Computed properties of BaCoCu2O4 (P4/mmm)

BaCoCu2O4 was modelled from SrCu3O4 (P4/mmm) by replacing 33.3% of the Cu by Co in an ordered pattern, then replacing Sr by Ba.

How was it computed?
The geometry is from PBEsol (our DFT code, 420 eV cutoff) under symmetry constraints. Values from the hybrid HSE06 (our DFT code) and the machine-learned potential CHGNet 0.3.0 follow a separate relaxation.

Computing times, on virtual CPUs of a shared AMD EPYC server
Method | k-points | One run
PBEsol (our DFT code) | 7×7×11 | 55 s on 1 CPU
r2SCAN (our DFT code) | 7×7×11 | 72 s on 1 CPU
mTASK (VASP) | 7×7×11 | not given
HSE06 (our DFT code) | 6×6×9 | 88 s on 8 CPUs
CHGNet 0.3.0 | n/a | under 1 s on 1 CPU
One run is the wall time to compute the 8-atom cell from scratch, at fixed geometry with those k-points, plus any analysis of its bands, orbitals and charges, which differs between methods.

PBEsol: This metal's shear constants change too much with the k-mesh or smearing to give. HSE06 tends to make a metal's bands too wide and its moments too large, so a GGA is often nearer to measurement. Bulk BaCoCu2O4 was computed with parallel spins. At its relaxed geometry under PBEsol, the lower of two antiparallel starts ends within 15 meV per magnetic atom, so the true order is left open. A review of the runs doubts the spin moment per atom and band gap from r2SCAN (our DFT code), as the run may have ended in a false, metastable or unconverged electronic or spin state.

Where are the atoms?
The crystal is tetragonal (P4/mmm). Its primitive cell in POSCAR format:
BaCoCu2O4
1.0
5.499 0 0
0 5.499 0
0 0 3.8215
O Co Cu Ba
4 1 2 1
Direct
0.2642 0.2642 0.5
0.7358 0.7358 0.5
0.7358 0.2642 0.5
0.2642 0.7358 0.5
0.5 0.5 0.5
0 0.5 0.5
0.5 0 0.5
0 0 0

What does the calculation predict?
Formation energy (eV/atom): PBEsol gives −1.203
Spin moment per atom (μB): PBEsol gives 0.22, HSE06 gives 0.38
Volume per atom (Å³): PBEsol gives 14.44, CHGNet 0.3.0 gives 15.21
Bulk modulus (GPa): PBEsol gives 81, CHGNet 0.3.0 gives 63

It has no band gap in PBEsol, and the states at the Fermi level are mainly Co d and O p. It has none in HSE06 either. Local-orbital PBEsol in the program CP2K has no result, as it didn't converge within the allowed steps. PBEsol+DMFT in the program w2dynamics has no result, as it moved more charge than its fixed density allows.

What is known of its stability?
At 0 K, CHGNet 0.3.0 finds it unstable, with imaginary vibration at the zone centre (down to 193i cm⁻¹).